Relaxed structures: VO2

Films of VO2 with (001) faces were cut to different thicknesses. Each has the bulk's composition, and bare surfaces. The in-plane lattice was held at the bulk's, and all atoms relaxed.

The (001) surface of VO2 (P42/mnm), 4.2 Å film, spin-polarized, relaxed in PBEsol (VASP):
9
Lattice="4.5401 0 0 0 4.5394 0 0 0 15.8069" pbc="T T F"
O 3.531 1.009 6.549
O 1.009 3.53 6.549
V 2.27 2.27 6.731
V 0 0 7.903
O 1.295 1.294 7.903
O 3.245 3.245 7.903
V 2.27 2.27 9.076
O 3.531 1.009 9.258
O 1.009 3.53 9.258

The (001) surface of VO2 (P42/mnm), 5.6 Å film, spin-polarized, relaxed in PBEsol (VASP):
12
Lattice="4.5401 0 0 0 4.5394 0 0 0 17.2103" pbc="T T F"
O 3.526 1.014 6.398
O 1.014 3.525 6.398
V 2.27 2.27 6.858
V 0 0 7.5
O 1.329 1.329 7.981
O 3.211 3.211 7.981
O 3.599 0.941 9.229
O 0.941 3.599 9.229
V 2.27 2.27 9.71
V 0 0 10.352
O 1.256 1.256 10.812
O 3.284 3.284 10.812

The (001) surface of VO2 (P42/mnm), 7.0 Å film, spin-polarized, relaxed in PBEsol (VASP):
15
Lattice="4.5401 0 0 0 4.5394 0 0 0 18.6138" pbc="T T F"
O 3.527 1.013 6.508
O 1.013 3.526 6.508
V 2.27 2.27 6.833
V 0 0 7.725
O 1.312 1.311 7.957
O 3.229 3.228 7.957
O 3.643 0.898 9.307
V 2.27 2.27 9.307
O 0.898 3.642 9.307
O 1.312 1.311 10.657
O 3.229 3.228 10.657
V 0 0 10.889
V 2.27 2.27 11.78
O 3.527 1.013 12.105
O 1.013 3.526 12.105
